Crystal record: LaZn3O4 (Pm-3n)

LaZn3O4 was derived from LaCu3O4 (Pm-3n) by replacing Cu by Zn.

Our DFT code relaxed the cell in r2SCAN, with our DFT code's soft PAW datasets, plane waves to 500 eV, Gaussian smearing of 0.1 eV. A copy was also relaxed with the hybrid HSE06 (our DFT code), PBEsol (our DFT code) and the machine-learned potential SevenNet-0.

Computing times, on virtual CPUs of a shared Intel Xeon server
Method | k-points | One run
r2SCAN (our DFT code) | 5×5×5 | 33 s on 1 CPU
r2SCAN (VASP) | 5×5×5 | not given
PBEsol (our DFT code) | 5×5×5 | 29 s on 1 CPU
r2SCAN+D3(BJ) (our DFT code) | 5×5×5 | 20 s on 1 CPU
MS1 (VASP) | 5×5×5 | not given
HSE12s (our DFT code) | 5×5×5 | 60 s on 4 CPUs
HSE06 (our DFT code) | 5×5×5 | 76 s on 4 CPUs
SevenNet-0 | n/a | under 1 s on 1 CPU
One run is the wall time to compute the 16-atom cell from scratch, at fixed geometry with those k-points, plus any analysis of its bands, orbitals and charges, which differs between methods.

A machine-learned potential finds that this structure, once disturbed, distorts and gains at least 76 meV per atom. HSE06 tends to make a metal's bands too wide and its moments too large, so a GGA is often nearer to measurement. The density of states is a broadened average over interpolated bands, and can be 20% or more from the value at the Fermi level itself.

The crystal is cubic, Pm-3n (No. 223), with a = 5.862 Å. Its sites are O 8e (1/4, 1/4, 1/4); Zn 6c (0, 1/2, 1/4); La 2a (0, 0, 0).

Property | Method and value
Formation energy (eV/atom) | r2SCAN gives −1.845, HSE06 gives −1.689, PBEsol gives −1.721, SevenNet-0 gives −1.766
Volume per atom (Å³) | r2SCAN gives 12.59, HSE06 gives 12.65, PBEsol gives 12.39, SevenNet-0 gives 13.01
Bulk modulus (GPa) | HSE06 gives 139, PBEsol gives 141, SevenNet-0 gives 130
Density of states within 0.4 eV of E_F (states/eV per atom) | r2SCAN gives 0.17, HSE06 gives 0.15, PBEsol gives 0.17
Shear modulus (GPa) | HSE06 gives 46, PBEsol gives 46, SevenNet-0 gives 31
Debye temperature from elasticity (K) | HSE06 gives 382, PBEsol gives 378, SevenNet-0 gives 317
Highest phonon at Γ (cm⁻¹) | HSE06 gives 489, SevenNet-0 gives 427

It has no band gap in r2SCAN. It has none in HSE12s or HSE06 either.

At 0 K, PBEsol finds no imaginary vibration at the zone centre.